Relaxed structures: KCu4Se3

A uniaxial stress strained KCu4Se3 along [100]. Positive strain is tensile. Indices refer to the conventional cell of the ordered crystal (P4/mmm). The atoms and the rest of the lattice relaxed, so that the only stress is the imposed one.

KCu4Se3 (P4/mmm), -1.2% uniaxial strain along [100], relaxed in r2SCAN (VASP):
{"group": "Pmmm", "cell": {"a": 3.92, "b": 3.964, "c": 9.944}, "sites": [["Cu", "2r", 0, 0.5, 0.1628], ["Cu", "2s", 0.5, 0, 0.1608], ["K", "1h", 0.5, 0.5, 0.5], ["Se", "1f", 0.5, 0.5, 0], ["Se", "2q", 0, 0, 0.3017]]}

KCu4Se3 (P4/mmm), -1.2% uniaxial strain along [100], relaxed in PBEsol (GPAW):
{"group": "Pmmm", "cell": {"a": 3.889, "b": 3.933, "c": 9.82}, "sites": [["Cu", "2r", 0, 0.5, 0.164], ["Cu", "2s", 0.5, 0, 0.1611], ["K", "1h", 0.5, 0.5, 0.5], ["Se", "1f", 0.5, 0.5, 0], ["Se", "2q", 0, 0, 0.3052]]}

KCu4Se3 (P4/mmm), +1.2% uniaxial strain along [100], relaxed in r2SCAN (VASP):
{"group": "Pmmm", "cell": {"a": 3.974, "b": 4.015, "c": 9.78}, "sites": [["Cu", "2r", 0, 0.5, 0.1622], ["Cu", "2s", 0.5, 0, 0.1596], ["K", "1h", 0.5, 0.5, 0.5], ["Se", "1f", 0.5, 0.5, 0], ["Se", "2q", 0, 0, 0.3001]]}

KCu4Se3 (P4/mmm), +1.2% uniaxial strain along [100], relaxed in PBEsol (GPAW):
{"group": "Pmmm", "cell": {"a": 3.938, "b": 3.983, "c": 9.651}, "sites": [["Cu", "2r", 0, 0.5, 0.1634], ["Cu", "2s", 0.5, 0, 0.1603], ["K", "1h", 0.5, 0.5, 0.5], ["Se", "1f", 0.5, 0.5, 0], ["Se", "2q", 0, 0, 0.3039]]}

KCu4Se3 (P4/mmm), +2.4% uniaxial strain along [100], relaxed in r2SCAN (VASP):
{"group": "Pmmm", "cell": {"a": 3.979, "b": 4.063, "c": 9.698}, "sites": [["Cu", "2r", 0, 0.5, 0.1632], ["Cu", "2s", 0.5, 0, 0.1575], ["K", "1h", 0.5, 0.5, 0.5], ["Se", "1f", 0.5, 0.5, 0], ["Se", "2q", 0, 0, 0.2991]]}

KCu4Se3 (P4/mmm), +2.4% uniaxial strain along [100], relaxed in PBEsol (GPAW):
{"group": "Pmmm", "cell": {"a": 3.943, "b": 4.03, "c": 9.568}, "sites": [["Cu", "2r", 0, 0.5, 0.1644], ["Cu", "2s", 0.5, 0, 0.1584], ["K", "1h", 0.5, 0.5, 0.5], ["Se", "1f", 0.5, 0.5, 0], ["Se", "2q", 0, 0, 0.3031]]}

KCu4Se3 (P4/mmm), +2.4% uniaxial strain along [100], other dimensions held, relaxed in r2SCAN (VASP):
{"group": "Pmmm", "cell": {"a": 3.968, "b": 4.063, "c": 9.868}, "sites": [["Cu", "2r", 0, 0.5, 0.1627], ["Cu", "2s", 0.5, 0, 0.1569], ["K", "1h", 0.5, 0.5, 0.5], ["Se", "1f", 0.5, 0.5, 0], ["Se", "2q", 0, 0, 0.2971]]}

KCu4Se3 (P4/mmm), +2.4% uniaxial strain along [100], other dimensions held, relaxed in PBEsol (GPAW):
{"group": "Pmmm", "cell": {"a": 3.936, "b": 4.03, "c": 9.732}, "sites": [["Cu", "2r", 0, 0.5, 0.1635], ["Cu", "2s", 0.5, 0, 0.1573], ["K", "1h", 0.5, 0.5, 0.5], ["Se", "1f", 0.5, 0.5, 0], ["Se", "2q", 0, 0, 0.3005]]}
